Relaxed structures: La3Cu2Al3

In La3Cu2Al3, one Cu atom in 8 was replaced by Ni or Zn. All runs used one cell of 32 atoms, in which the atoms and the lattice relaxed.

Ni substituting for Cu in La3Cu2Al3 (P21/m), 1 in 8, relaxed in r2SCAN:
32
Lattice="-2.3261 -5.1811 0.0006 6.9764 -5.1804 -0.0004 -0.0016 -0.0009 15.1719" pbc="T T T"
Al 4.65 -9.083 0.489
Al 2.326 -3.906 0.489
Cu 2.323 -8.3 1.418
Cu 0 -3.116 1.423
La -0.003 -6.171 1.716
La 4.652 -6.171 1.72
La 4.661 -9.48 3.814
Al 2.319 -7.466 3.794
La 2.313 -4.32 3.788
Al 0.008 -2.263 3.802
La 4.656 -6.136 5.844
La -0.003 -6.183 5.908
Cu 2.318 -8.305 6.157
Cu 0.002 -3.13 6.174
Al 4.641 -9.016 7.137
Al 2.33 -3.939 7.099
Al 2.395 -6.535 8.097
Al -0.064 -1.304 8.099
Ni 4.667 -7.236 9.026
Cu 2.326 -2.098 8.989
La 4.649 -4.292 9.299
La -0.004 -4.222 9.308
Al 4.655 -8.024 11.312
La 2.321 -6.021 11.37
Al 2.31 -2.876 11.364
La -0.004 -0.815 11.396
La -0.002 -4.188 13.451
La 4.65 -4.177 13.458
Cu 4.649 -7.243 13.714
Cu 2.322 -2.061 13.744
Al 2.326 -6.449 14.674
Al -0.009 -1.271 14.678

Ni substituting for Cu in La3Cu2Al3 (P21/m), 1 in 8, relaxed in PBEsol:
32
Lattice="-2.2817 -5.1475 -0.0023 6.8502 -5.15 -0.0032 -0.0014 0.0074 14.8743" pbc="T T T"
Al 4.571 -9.003 0.47
Al 2.283 -3.854 0.471
Cu 2.284 -8.247 1.376
Cu 0.002 -3.095 1.386
La 0 -6.093 1.722
La 4.568 -6.1 1.72
La 4.572 -9.457 3.741
Al 2.278 -7.432 3.714
La 2.271 -4.327 3.712
Al 0.006 -2.267 3.724
La 0.001 -6.114 5.747
La 4.571 -6.08 5.698
Cu 2.276 -8.259 6.043
Cu 0.005 -3.112 6.06
Al 4.562 -8.947 6.999
Al 2.286 -3.892 6.964
Al 2.338 -6.502 7.927
Al -0.049 -1.306 7.931
Ni 4.58 -7.177 8.827
Cu 2.282 -2.066 8.797
La 4.565 -4.281 9.15
La -0.002 -4.211 9.163
Al 4.572 -7.972 11.09
La 2.291 -5.955 11.137
Al 2.274 -2.844 11.14
La -0.005 -0.787 11.171
La -0.002 -4.183 13.144
La 4.567 -4.17 13.155
Cu 4.566 -7.183 13.453
Cu 2.281 -2.033 13.482
Al 2.283 -6.416 14.39
Al -0.006 -1.275 14.399

Ni substituting for Cu in La3Cu2Al3 (P21/m), 1 in 8, relaxed in HSE06:
32
Lattice="-2.3491 -5.1911 -0.0029 7.0367 -5.1865 -0.0051 -0.0036 0.01 15.3559" pbc="T T T"
Al 4.684 -9.136 0.517
Al 2.346 -3.957 0.519
Cu 2.339 -8.317 1.442
Cu -0.002 -3.126 1.448
La -0.009 -6.235 1.694
La 4.691 -6.225 1.708
Al 2.334 -7.395 3.839
La 2.322 -4.244 3.832
La 4.713 -9.405 3.859
Al 0.01 -2.166 3.85
La 4.7 -6.176 5.922
La -0.01 -6.245 6.01
Cu 2.334 -8.317 6.216
Cu 0 -3.139 6.243
Al 4.667 -9.045 7.209
Al 2.353 -4.001 7.159
Al 2.446 -6.529 8.217
Al -0.088 -1.26 8.219
Ni 4.714 -7.251 9.149
Cu 2.353 -2.1 9.101
La 4.685 -4.283 9.383
La -0.008 -4.176 9.386
Al 4.686 -8.092 11.417
La 2.321 -6.091 11.512
Al 2.325 -2.954 11.494
La -0.002 -0.869 11.534
La -0.007 -4.124 13.646
La 4.69 -4.121 13.648
Cu 4.686 -7.238 13.857
Cu 2.34 -2.045 13.893
Al 2.346 -6.405 14.819
Al -0.017 -1.213 14.826

Zn substituting for Cu in La3Cu2Al3 (P21/m), 1 in 8, relaxed in r2SCAN:
32
Lattice="-2.3347 -5.2149 0.0178 7.0165 -5.2204 0.0164 -0.0022 -0.0495 15.2422" pbc="T T T"
Al 4.679 -9.162 0.529
Al 2.343 -3.943 0.515
Cu 0.003 -3.144 1.435
Cu 2.343 -8.362 1.455
La 0.005 -6.222 1.734
La 4.679 -6.226 1.732
La 4.673 -9.551 3.822
Al 2.345 -7.495 3.824
La 2.345 -4.325 3.817
Al -0.002 -2.288 3.807
La 4.676 -6.268 5.939
La 0.005 -6.239 5.901
Cu 2.341 -8.376 6.207
Cu 0.001 -3.155 6.187
Al 4.685 -9.223 7.115
Al 2.334 -3.938 7.123
Al 2.286 -6.456 8.123
Al 0.056 -1.284 8.104
Zn 4.685 -7.298 9.088
Cu 2.336 -2.078 9.083
La 0.003 -4.22 9.334
La 4.671 -4.162 9.33
La 0.013 -0.993 11.437
Al 4.675 -8.257 11.534
La 2.335 -6.191 11.469
Al 2.344 -3.025 11.457
La 4.673 -4.274 13.542
La -0.001 -4.259 13.554
Cu 2.335 -2.126 13.828
Cu 4.675 -7.341 13.875
Al 2.336 -6.549 14.772
Al -0.001 -1.326 14.752

Zn substituting for Cu in La3Cu2Al3 (P21/m), 1 in 8, relaxed in PBEsol:
32
Lattice="-2.2901 -5.1735 0.0415 6.8865 -5.1808 0.0403 -0.0018 -0.1195 14.92" pbc="T T T"
Al 4.595 -9.074 0.547
Al 2.3 -3.896 0.51
Cu 2.303 -8.303 1.434
Cu 0.003 -3.127 1.389
La 0.006 -6.138 1.777
La 4.592 -6.137 1.777
Al -0.003 -2.333 3.728
La 4.585 -9.56 3.771
Al 2.307 -7.496 3.771
La 2.302 -4.369 3.753
La 0.007 -6.187 5.757
La 4.591 -6.218 5.806
Cu 2.302 -8.343 6.12
Cu 0.001 -3.164 6.073
Al 4.6 -9.161 7.005
Al 2.29 -3.907 7.001
Al 0.061 -1.324 7.927
Al 2.24 -6.459 7.968
Zn 4.597 -7.266 8.932
Cu 2.295 -2.092 8.906
La -0.001 -4.241 9.197
La 4.589 -4.186 9.189
Al 2.299 -3.01 11.241
La 0.008 -0.978 11.201
Al 4.587 -8.209 11.345
La 2.296 -6.136 11.256
La 4.585 -4.363 13.225
La 0.003 -4.349 13.234
Cu 4.589 -7.357 13.649
Cu 2.292 -2.186 13.577
Al 2.293 -6.598 14.503
Al 0 -1.417 14.46

Zn substituting for Cu in La3Cu2Al3 (P21/m), 1 in 8, relaxed in HSE06:
32
Lattice="-2.3486 -5.233 0.0125 7.065 -5.2416 0.0109 -0.0025 -0.0334 15.4168" pbc="T T T"
Al 4.714 -9.237 0.548
Al 2.357 -4.001 0.543
Cu 2.36 -8.399 1.474
Cu 0.003 -3.163 1.464
La 0.007 -6.294 1.719
La 4.712 -6.302 1.716
La 4.708 -9.498 3.862
Al 2.362 -7.43 3.862
La 2.361 -4.258 3.859
Al 0.002 -2.2 3.855
La 0.004 -6.298 5.996
La 4.711 -6.324 6.026
Cu 0.002 -3.166 6.247
Cu 2.356 -8.404 6.257
Al 4.717 -9.28 7.173
Al 2.35 -3.987 7.177
Al 2.311 -6.438 8.238
Al 0.051 -1.248 8.225
Zn 4.719 -7.313 9.188
Cu 2.35 -2.077 9.19
La 0.005 -4.197 9.416
La 4.7 -4.14 9.41
Al 4.711 -8.357 11.639
La 2.354 -6.279 11.593
Al 2.36 -3.112 11.579
La 0.017 -1.058 11.569
La -0.002 -4.207 13.725
La 4.706 -4.223 13.718
Cu 4.709 -7.345 14.006
Cu 2.351 -2.111 13.971
Al 2.356 -6.512 14.905
Al -0.001 -1.271 14.89
